Relaxed structures: TiSnS2Se2

The amount of Bi in a sheet of TiSnS2Se2 was varied, by putting it in place of one Sn atom in cells of 36 and 24 atoms. In each cell the atoms and the in-plane lattice relaxed.

A sheet of TiSnS2Se2, relaxed in r2SCAN (VASP):
6
Lattice="6.4276 0 0 0 3.6138 0 0 0 16.0334" pbc="T T F"
S 2.121 0 6.539
S 5.405 1.807 6.548
Ti 0.017 0 7.758
Sn 3.164 1.807 8.05
Se 4.441 0 9.503
Se 0.921 1.807 9.454

Bi substituting for Sn in a sheet of TiSnS2Se2, 16.7% Bi, relaxed in r2SCAN (VASP):
36
Lattice="-6.4904 10.8238 0 -6.4904 -10.8238 0 0 0 16.0334" pbc="T T F"
S -4.507 -7.011 6.439
S -10.997 -0.205 6.439
S -7.562 -9.02 6.52
S -7.266 1.804 6.464
S -7.588 -5.379 6.56
S -4.359 -3.606 6.565
S -7.518 -1.795 6.583
S -4.336 -0.006 6.59
S -4.336 3.614 6.59
S -7.518 5.403 6.583
S -4.359 7.214 6.565
S -7.588 8.986 6.56
Ti -6.483 -10.803 7.705
Ti -6.483 -7.237 7.705
Ti -6.488 -3.597 7.751
Ti -6.469 -0.003 7.798
Ti -6.469 3.611 7.798
Ti -6.488 7.205 7.751
Bi -9.743 1.804 7.865
Sn -3.347 -5.393 8.093
Sn -9.837 -1.823 8.093
Sn -3.265 -1.806 8.06
Sn -3.317 1.804 8.093
Sn -3.265 5.414 8.06
Se -5.585 -9.02 9.376
Se -8.47 -7.213 9.513
Se -5.598 -5.422 9.47
Se -8.47 -3.586 9.53
Se -5.498 -1.83 9.471
Se -8.421 -0.053 9.509
Se -1.979 -0.003 9.513
Se -5.567 1.804 9.524
Se -8.421 3.661 9.509
Se -5.498 5.438 9.471
Se -8.47 7.194 9.53
Se -5.598 9.03 9.47

Bi substituting for Sn in a sheet of TiSnS2Se2, 16.7% Bi, relaxed in PBEsol (VASP):
36
Lattice="-6.4397 10.6493 0 -6.4397 -10.6493 0 0 0 16.0334" pbc="T T F"
S -4.461 -6.921 6.449
S -10.901 -0.178 6.449
S -7.264 1.775 6.436
S -7.554 -5.311 6.539
S -1.114 -1.788 6.539
S -1.111 1.775 6.516
S -4.339 -3.54 6.566
S -7.508 -1.775 6.568
S -4.313 -0.006 6.6
S -4.313 3.556 6.6
S -7.508 5.324 6.568
S -4.339 7.09 6.566
Ti -6.439 -10.619 7.669
Ti -6.439 -7.13 7.669
Ti -6.437 -3.565 7.698
Ti -6.423 -0.011 7.736
Ti -6.423 3.561 7.736
Ti -6.437 7.115 7.698
Bi -9.669 1.775 7.916
Sn -3.31 -5.306 8.122
Sn -9.75 -1.793 8.122
Sn -3.242 -1.78 8.109
Sn -3.299 1.775 8.15
Sn -3.242 5.33 8.109
Se -5.579 -8.874 9.386
Se -8.321 -7.088 9.538
Se -5.599 -5.341 9.462
Se -8.306 -3.523 9.548
Se -5.492 -1.808 9.467
Se -8.26 -0.047 9.53
Se -1.882 -0.011 9.538
Se -5.58 1.775 9.513
Se -8.26 3.597 9.53
Se -5.492 5.358 9.467
Se -8.306 7.072 9.548
Se -5.599 8.891 9.462

Bi substituting for Sn in a sheet of TiSnS2Se2, 25% Bi, relaxed in r2SCAN (VASP):
24
Lattice="-6.5098 7.2118 0 -6.5098 -7.2118 0 0 0 16.0334" pbc="T T F"
S -4.526 -3.426 6.435
S -11.036 -0.18 6.435
S -7.59 -5.409 6.53
S -7.313 1.803 6.481
S -7.615 -1.772 6.58
S -4.36 0.018 6.616
S -4.36 3.588 6.616
S -7.615 5.378 6.58
Ti -6.502 -7.187 7.698
Ti -6.502 -3.631 7.698
Ti -6.508 -0.006 7.798
Ti -6.508 3.612 7.798
Bi -9.789 1.803 7.89
Sn -9.806 -1.804 8.055
Sn -3.297 -1.802 8.055
Sn -3.335 1.803 8.143
Se -5.624 -5.409 9.394
Se -8.483 -3.587 9.527
Se -5.535 -1.849 9.463
Se -8.415 -0.043 9.545
Se -1.973 -0.019 9.527
Se -5.594 1.803 9.543
Se -8.415 3.649 9.545
Se -5.535 5.455 9.463

Bi substituting for Sn in a sheet of TiSnS2Se2, 25% Bi, relaxed in PBEsol (VASP):
24
Lattice="-6.4656 7.096 0 -6.4656 -7.096 0 0 0 16.0334" pbc="T T F"
S -4.486 -3.377 6.442
S -10.952 -0.171 6.442
S -7.312 1.774 6.447
S -7.579 -5.322 6.521
S -7.586 -1.754 6.564
S -4.336 0.019 6.632
S -4.336 3.529 6.632
S -7.586 5.302 6.564
Ti -6.465 -7.067 7.659
Ti -6.465 -3.577 7.659
Ti -6.468 -0.01 7.734
Ti -6.468 3.558 7.734
Bi -9.733 1.774 7.92
Sn -9.746 -1.768 8.109
Sn -3.28 -1.78 8.109
Sn -3.309 1.774 8.204
Se -5.621 -5.322 9.395
Se -8.336 -3.516 9.547
Se -5.544 -1.825 9.458
Se -1.87 -0.032 9.547
Se -5.603 1.774 9.526
Se -5.544 5.373 9.458
Se -8.275 -0.027 9.553
Se -8.275 3.575 9.553
